Relaxed structures: MgSn2O3

In MgSn2O3, every Mg atom was replaced by Zn or Cd. Each began in the structure of MgSn2O3, and the atoms and the lattice relaxed within its symmetry.

CdSn2O3 (P4/nmm), held on the lattice of MgSn2O3, relaxed in rev-vdW-DF2 (VASP):
{"group": "P4/nmm", "origin": 2, "cell": {"a": 3.916, "c": 13.795}, "sites": [["Cd", "2c", 0.25, 0.25, 0.4327], ["O", "2b", 0.25, 0.75, 0.5], ["O", "4f", 0.25, 0.75, 0.1586], ["Sn", "2c", 0.25, 0.25, 0.2346], ["Sn", "2c", 0.25, 0.25, 0.9269]]}
